Relaxed structures: Cu3In2Bi

Hydrostatic pressure was applied to Cu3In2Bi. The atoms and the lattice relaxed at each pressure.

Cu3In2Bi (Amm2), at 2.5 GPa, relaxed in r2SCAN (VASP):
{"group": "Amm2", "cell": {"a": 4.19, "b": 4.196, "c": 12.897}, "sites": [["Bi", "2a", 0, 0, 0.3449], ["Cu", "2a", 0, 0, 0.9936], ["Cu", "2b", 0.5, 0, 0.4946], ["Cu", "2b", 0.5, 0, 0.8939], ["In", "2a", 0, 0, 0.64], ["In", "2b", 0.5, 0, 0.1329]]}

Cu3In2Bi (Amm2), at 2.5 GPa, relaxed in PBEsol (VASP):
{"group": "Amm2", "cell": {"a": 4.154, "b": 4.165, "c": 12.723}, "sites": [["Bi", "2a", 0, 0, 0.3443], ["Cu", "2a", 0, 0, 0.9943], ["Cu", "2b", 0.5, 0, 0.4952], ["Cu", "2b", 0.5, 0, 0.8895], ["In", "2a", 0, 0, 0.6416], ["In", "2b", 0.5, 0, 0.1352]]}

Cu3In2Bi (Amm2), at 5 GPa, relaxed in r2SCAN (VASP):
{"group": "Amm2", "cell": {"a": 4.151, "b": 4.158, "c": 12.711}, "sites": [["Bi", "2a", 0, 0, 0.3441], ["Cu", "2a", 0, 0, 0.9942], ["Cu", "2b", 0.5, 0, 0.4951], ["Cu", "2b", 0.5, 0, 0.8903], ["In", "2a", 0, 0, 0.6415], ["In", "2b", 0.5, 0, 0.1347]]}

Cu3In2Bi (Amm2), at 5 GPa, relaxed in PBEsol (VASP):
{"group": "Amm2", "cell": {"a": 4.117, "b": 4.131, "c": 12.557}, "sites": [["Bi", "2a", 0, 0, 0.344], ["Cu", "2a", 0, 0, 0.9949], ["Cu", "2b", 0.5, 0, 0.4955], ["Cu", "2b", 0.5, 0, 0.8858], ["In", "2a", 0, 0, 0.643], ["In", "2b", 0.5, 0, 0.1368]]}

Cu3In2Bi (Amm2), at 10 GPa, relaxed in r2SCAN (VASP):
{"group": "Amm2", "cell": {"a": 4.088, "b": 4.098, "c": 12.44}, "sites": [["Bi", "2a", 0, 0, 0.3436], ["Cu", "2a", 0, 0, 0.9952], ["Cu", "2b", 0.5, 0, 0.4956], ["Cu", "2b", 0.5, 0, 0.8844], ["In", "2a", 0, 0, 0.6438], ["In", "2b", 0.5, 0, 0.1374]]}

Cu3In2Bi (Amm2), at 10 GPa, relaxed in PBEsol (VASP):
{"group": "Amm2", "cell": {"a": 4.058, "b": 4.075, "c": 12.291}, "sites": [["Bi", "2a", 0, 0, 0.3442], ["Cu", "2a", 0, 0, 0.9958], ["Cu", "2b", 0.5, 0, 0.496], ["Cu", "2b", 0.5, 0, 0.8791], ["In", "2a", 0, 0, 0.6453], ["In", "2b", 0.5, 0, 0.1395]]}
